Relaxed structures: CaLaCuGa

In CaLaCuGa, every Ca atom was replaced by Mg, Sc or Sr. Each began in the structure of CaLaCuGa, and the atoms and the lattice relaxed within its symmetry.

CaLaCuGa (F-43m), relaxed in rVV10 (VASP):
{"group": "F-43m", "cell": {"a": 7.374}, "sites": [["Ca", "4a", 0, 0, 0], ["Cu", "4c", 0.25, 0.25, 0.25], ["Ga", "4d", 0.25, 0.25, 0.75], ["La", "4b", 0, 0, 0.5]]}

CaLaCuGa (F-43m), relaxed in MS2 (VASP):
{"group": "F-43m", "cell": {"a": 7.284}, "sites": [["Ca", "4a", 0, 0, 0], ["Cu", "4c", 0.25, 0.25, 0.25], ["Ga", "4d", 0.25, 0.25, 0.75], ["La", "4b", 0, 0, 0.5]]}

CaLaCuGa (F-43m), relaxed in MS-B86bl (VASP):
{"group": "F-43m", "cell": {"a": 7.357}, "sites": [["Ca", "4a", 0, 0, 0], ["Cu", "4c", 0.25, 0.25, 0.25], ["Ga", "4d", 0.25, 0.25, 0.75], ["La", "4b", 0, 0, 0.5]]}

CaLaCuGa (F-43m), relaxed in HSE06 (our DFT code):
{"group": "F-43m", "cell": {"a": 7.381}, "sites": [["Ca", "4a", 0, 0, 0], ["Cu", "4c", 0.25, 0.25, 0.25], ["Ga", "4d", 0.25, 0.25, 0.75], ["La", "4b", 0, 0, 0.5]]}

MgLaCuGa (F-43m), relaxed in rVV10 (VASP):
{"group": "F-43m", "cell": {"a": 7.064}, "sites": [["Cu", "4c", 0.25, 0.25, 0.25], ["Ga", "4d", 0.25, 0.25, 0.75], ["La", "4b", 0, 0, 0.5], ["Mg", "4a", 0, 0, 0]]}

MgLaCuGa (F-43m), relaxed in MS2 (VASP):
{"group": "F-43m", "cell": {"a": 6.934}, "sites": [["Cu", "4c", 0.25, 0.25, 0.25], ["Ga", "4d", 0.25, 0.25, 0.75], ["La", "4b", 0, 0, 0.5], ["Mg", "4a", 0, 0, 0]]}

MgLaCuGa (F-43m), relaxed in MS-B86bl (VASP):
{"group": "F-43m", "cell": {"a": 6.996}, "sites": [["Cu", "4c", 0.25, 0.25, 0.25], ["Ga", "4d", 0.25, 0.25, 0.75], ["La", "4b", 0, 0, 0.5], ["Mg", "4a", 0, 0, 0]]}

ScLaCuGa (F-43m), unstable to distortion according to a learned potential, relaxed in PBEsol (our DFT code):
{"group": "F-43m", "cell": {"a": 6.985}, "sites": [["Cu", "4c", 0.25, 0.25, 0.25], ["Ga", "4d", 0.25, 0.25, 0.75], ["La", "4b", 0, 0, 0.5], ["Sc", "4a", 0, 0, 0]]}

ScLaCuGa (F-43m), unstable to distortion according to a learned potential, relaxed in rVV10 (VASP):
{"group": "F-43m", "cell": {"a": 7.131}, "sites": [["Cu", "4c", 0.25, 0.25, 0.25], ["Ga", "4d", 0.25, 0.25, 0.75], ["La", "4b", 0, 0, 0.5], ["Sc", "4a", 0, 0, 0]]}

ScLaCuGa (F-43m), unstable to distortion according to a learned potential, relaxed in MS2 (VASP):
{"group": "F-43m", "cell": {"a": 7.025}, "sites": [["Cu", "4c", 0.25, 0.25, 0.25], ["Ga", "4d", 0.25, 0.25, 0.75], ["La", "4b", 0, 0, 0.5], ["Sc", "4a", 0, 0, 0]]}

ScLaCuGa (F-43m), unstable to distortion according to a learned potential, relaxed in MS-B86bl (VASP):
{"group": "F-43m", "cell": {"a": 7.078}, "sites": [["Cu", "4c", 0.25, 0.25, 0.25], ["Ga", "4d", 0.25, 0.25, 0.75], ["La", "4b", 0, 0, 0.5], ["Sc", "4a", 0, 0, 0]]}

ScLaCuGa (F-43m), unstable to distortion according to a learned potential, relaxed in HSE06 (our DFT code):
{"group": "F-43m", "cell": {"a": 7.105}, "sites": [["Cu", "4c", 0.25, 0.25, 0.25], ["Ga", "4d", 0.25, 0.25, 0.75], ["La", "4b", 0, 0, 0.5], ["Sc", "4a", 0, 0, 0]]}

SrLaCuGa (F-43m), relaxed in PBEsol (our DFT code):
{"group": "F-43m", "cell": {"a": 7.402}, "sites": [["Cu", "4c", 0.25, 0.25, 0.25], ["Ga", "4d", 0.25, 0.25, 0.75], ["La", "4b", 0, 0, 0.5], ["Sr", "4a", 0, 0, 0]]}

SrLaCuGa (F-43m), relaxed in rVV10 (VASP):
{"group": "F-43m", "cell": {"a": 7.567}, "sites": [["Cu", "4c", 0.25, 0.25, 0.25], ["Ga", "4d", 0.25, 0.25, 0.75], ["La", "4b", 0, 0, 0.5], ["Sr", "4a", 0, 0, 0]]}

SrLaCuGa (F-43m), relaxed in MS2 (VASP):
{"group": "F-43m", "cell": {"a": 7.462}, "sites": [["Cu", "4c", 0.25, 0.25, 0.25], ["Ga", "4d", 0.25, 0.25, 0.75], ["La", "4b", 0, 0, 0.5], ["Sr", "4a", 0, 0, 0]]}

SrLaCuGa (F-43m), relaxed in MS-B86bl (VASP):
{"group": "F-43m", "cell": {"a": 7.529}, "sites": [["Cu", "4c", 0.25, 0.25, 0.25], ["Ga", "4d", 0.25, 0.25, 0.75], ["La", "4b", 0, 0, 0.5], ["Sr", "4a", 0, 0, 0]]}

SrLaCuGa (F-43m), relaxed in HSE06 (our DFT code):
{"group": "F-43m", "cell": {"a": 7.573}, "sites": [["Cu", "4c", 0.25, 0.25, 0.25], ["Ga", "4d", 0.25, 0.25, 0.75], ["La", "4b", 0, 0, 0.5], ["Sr", "4a", 0, 0, 0]]}

SrLaCuGa (F-43m), held on the lattice of CaLaCuGa, relaxed in r2SCAN (our DFT code):
{"group": "F-43m", "cell": {"a": 7.323}, "sites": [["Cu", "4c", 0.25, 0.25, 0.25], ["Ga", "4d", 0.25, 0.25, 0.75], ["La", "4b", 0, 0, 0.5], ["Sr", "4a", 0, 0, 0]]}

SrLaCuGa (F-43m), held on the lattice of CaLaCuGa, relaxed in PBEsol (our DFT code):
{"group": "F-43m", "cell": {"a": 7.222}, "sites": [["Cu", "4c", 0.25, 0.25, 0.25], ["Ga", "4d", 0.25, 0.25, 0.75], ["La", "4b", 0, 0, 0.5], ["Sr", "4a", 0, 0, 0]]}

SrLaCuGa (F-43m), held on the lattice of CaLaCuGa, relaxed in rVV10 (VASP):
{"group": "F-43m", "cell": {"a": 7.373}, "sites": [["Cu", "4c", 0.25, 0.25, 0.25], ["Ga", "4d", 0.25, 0.25, 0.75], ["La", "4b", 0, 0, 0.5], ["Sr", "4a", 0, 0, 0]]}

SrLaCuGa (F-43m), held on the lattice of CaLaCuGa, relaxed in MS2 (VASP):
{"group": "F-43m", "cell": {"a": 7.283}, "sites": [["Cu", "4c", 0.25, 0.25, 0.25], ["Ga", "4d", 0.25, 0.25, 0.75], ["La", "4b", 0, 0, 0.5], ["Sr", "4a", 0, 0, 0]]}

SrLaCuGa (F-43m), held on the lattice of CaLaCuGa, relaxed in MS-B86bl (VASP):
{"group": "F-43m", "cell": {"a": 7.357}, "sites": [["Cu", "4c", 0.25, 0.25, 0.25], ["Ga", "4d", 0.25, 0.25, 0.75], ["La", "4b", 0, 0, 0.5], ["Sr", "4a", 0, 0, 0]]}

SrLaCuGa (F-43m), held on the lattice of CaLaCuGa, relaxed in HSE06 (our DFT code):
{"group": "F-43m", "cell": {"a": 7.381}, "sites": [["Cu", "4c", 0.25, 0.25, 0.25], ["Ga", "4d", 0.25, 0.25, 0.75], ["La", "4b", 0, 0, 0.5], ["Sr", "4a", 0, 0, 0]]}
